Relaxed structures: Hf4MoIr3

In Hf4MoIr3, every Hf atom was replaced by Sc or Ti. Each began in the structure of Hf4MoIr3, and the atoms and the lattice relaxed within its symmetry.

Hf4MoIr3 (I4/mmm), relaxed in PBEsol (our DFT code):
{"group": "I4/mmm", "cell": {"a": 4.625, "c": 12.766}, "sites": [["Hf", "8g", 0, 0.5, 0.125], ["Ir", "2b", 0, 0, 0.5], ["Ir", "4e", 0, 0, 0.2508], ["Mo", "2a", 0, 0, 0]]}

Hf4MoIr3 (I4/mmm), relaxed in rev-vdW-DF2 (VASP):
{"group": "I4/mmm", "cell": {"a": 4.647, "c": 12.824}, "sites": [["Hf", "8g", 0, 0.5, 0.125], ["Ir", "2b", 0, 0, 0.5], ["Ir", "4e", 0, 0, 0.2507], ["Mo", "2a", 0, 0, 0]]}

Hf4MoIr3 (I4/mmm), relaxed in MS1 (VASP):
{"group": "I4/mmm", "cell": {"a": 4.626, "c": 12.755}, "sites": [["Hf", "8g", 0, 0.5, 0.1252], ["Ir", "2b", 0, 0, 0.5], ["Ir", "4e", 0, 0, 0.2507], ["Mo", "2a", 0, 0, 0]]}

Hf4MoIr3 (I4/mmm), relaxed in HSE06 (our DFT code):
{"group": "I4/mmm", "cell": {"a": 4.654, "c": 12.856}, "sites": [["Hf", "8g", 0, 0.5, 0.1246], ["Ir", "2b", 0, 0, 0.5], ["Ir", "4e", 0, 0, 0.252], ["Mo", "2a", 0, 0, 0]]}

Hf4MoIr3 (I4/mmm), relaxed in vdW-DF-cx (SIESTA):
{"group": "I4/mmm", "cell": {"a": 4.632, "c": 12.791}, "sites": [["Hf", "8g", 0, 0.5, 0.125], ["Ir", "2b", 0, 0, 0.5], ["Ir", "4e", 0, 0, 0.251], ["Mo", "2a", 0, 0, 0]]}

Sc4MoIr3 (I4/mmm), spin-polarized, relaxed in rev-vdW-DF2 (VASP):
{"group": "I4/mmm", "cell": {"a": 4.535, "c": 13.041}, "sites": [["Ir", "2b", 0, 0, 0.5], ["Ir", "4e", 0, 0, 0.2485], ["Mo", "2a", 0, 0, 0], ["Sc", "8g", 0, 0.5, 0.1262]]}

Sc4MoIr3 (I4/mmm), spin-polarized, relaxed in r2SCAN (our DFT code) (doubtful):
{"group": "I4/mmm", "cell": {"a": 4.545, "c": 13.184}, "sites": [["Ir", "2b", 0, 0, 0.5], ["Ir", "4e", 0, 0, 0.2479], ["Mo", "2a", 0, 0, 0], ["Sc", "8g", 0, 0.5, 0.128]]}

Sc4MoIr3 (I4/mmm), spin-polarized, relaxed in MS1 (VASP) (doubtful):
{"group": "I4/mmm", "cell": {"a": 4.539, "c": 13.245}, "sites": [["Ir", "2b", 0, 0, 0.5], ["Ir", "4e", 0, 0, 0.2483], ["Mo", "2a", 0, 0, 0], ["Sc", "8g", 0, 0.5, 0.1279]]}

Sc4MoIr3 (I4/mmm), spin-polarized, relaxed in HSE06 (our DFT code) (doubtful):
{"group": "I4/mmm", "cell": {"a": 4.573, "c": 13.098}, "sites": [["Ir", "2b", 0, 0, 0.5], ["Ir", "4e", 0, 0, 0.2471], ["Mo", "2a", 0, 0, 0], ["Sc", "8g", 0, 0.5, 0.1285]]}

Ti4MoIr3 (I4/mmm), relaxed in rev-vdW-DF2 (VASP):
{"group": "I4/mmm", "cell": {"a": 4.403, "c": 12.3}, "sites": [["Ir", "2b", 0, 0, 0.5], ["Ir", "4e", 0, 0, 0.2512], ["Mo", "2a", 0, 0, 0], ["Ti", "8g", 0, 0.5, 0.1236]]}

Ti4MoIr3 (I4/mmm), relaxed in MS1 (VASP):
{"group": "I4/mmm", "cell": {"a": 4.405, "c": 12.262}, "sites": [["Ir", "2b", 0, 0, 0.5], ["Ir", "4e", 0, 0, 0.252], ["Mo", "2a", 0, 0, 0], ["Ti", "8g", 0, 0.5, 0.1242]]}

Ti4MoIr3 (I4/mmm), relaxed in HSE06 (our DFT code):
{"group": "I4/mmm", "cell": {"a": 4.384, "c": 12.287}, "sites": [["Ir", "2b", 0, 0, 0.5], ["Ir", "4e", 0, 0, 0.2526], ["Mo", "2a", 0, 0, 0], ["Ti", "8g", 0, 0.5, 0.1229]]}

Ti4MoIr3 (I4/mmm), relaxed in vdW-DF-cx (SIESTA):
{"group": "I4/mmm", "cell": {"a": 4.389, "c": 12.263}, "sites": [["Ir", "2b", 0, 0, 0.5], ["Ir", "4e", 0, 0, 0.2518], ["Mo", "2a", 0, 0, 0], ["Ti", "8g", 0, 0.5, 0.1236]]}

Ti4MoIr3 (I4/mmm), held on the lattice of Hf4MoIr3, relaxed in PBEsol (our DFT code):
{"group": "I4/mmm", "cell": {"a": 4.625, "c": 12.766}, "sites": [["Ir", "2b", 0, 0, 0.5], ["Ir", "4e", 0, 0, 0.2535], ["Mo", "2a", 0, 0, 0], ["Ti", "8g", 0, 0.5, 0.1243]]}

Ti4MoIr3 (I4/mmm), held on the lattice of Hf4MoIr3, relaxed in rev-vdW-DF2 (VASP):
{"group": "I4/mmm", "cell": {"a": 4.647, "c": 12.825}, "sites": [["Ir", "2b", 0, 0, 0.5], ["Ir", "4e", 0, 0, 0.2534], ["Mo", "2a", 0, 0, 0], ["Ti", "8g", 0, 0.5, 0.1243]]}

Ti4MoIr3 (I4/mmm), held on the lattice of Hf4MoIr3, relaxed in r2SCAN (our DFT code):
{"group": "I4/mmm", "cell": {"a": 4.656, "c": 12.85}, "sites": [["Ir", "2b", 0, 0, 0.5], ["Ir", "4e", 0, 0, 0.2547], ["Mo", "2a", 0, 0, 0], ["Ti", "8g", 0, 0.5, 0.1243]]}

Ti4MoIr3 (I4/mmm), held on the lattice of Hf4MoIr3, relaxed in MS1 (VASP):
{"group": "I4/mmm", "cell": {"a": 4.626, "c": 12.755}, "sites": [["Ir", "2b", 0, 0, 0.5], ["Ir", "4e", 0, 0, 0.2538], ["Mo", "2a", 0, 0, 0], ["Ti", "8g", 0, 0.5, 0.1248]]}

Ti4MoIr3 (I4/mmm), held on the lattice of Hf4MoIr3, relaxed in HSE06 (our DFT code):
{"group": "I4/mmm", "cell": {"a": 4.655, "c": 12.854}, "sites": [["Ir", "2b", 0, 0, 0.5], ["Ir", "4e", 0, 0, 0.2589], ["Mo", "2a", 0, 0, 0], ["Ti", "8g", 0, 0.5, 0.1238]]}
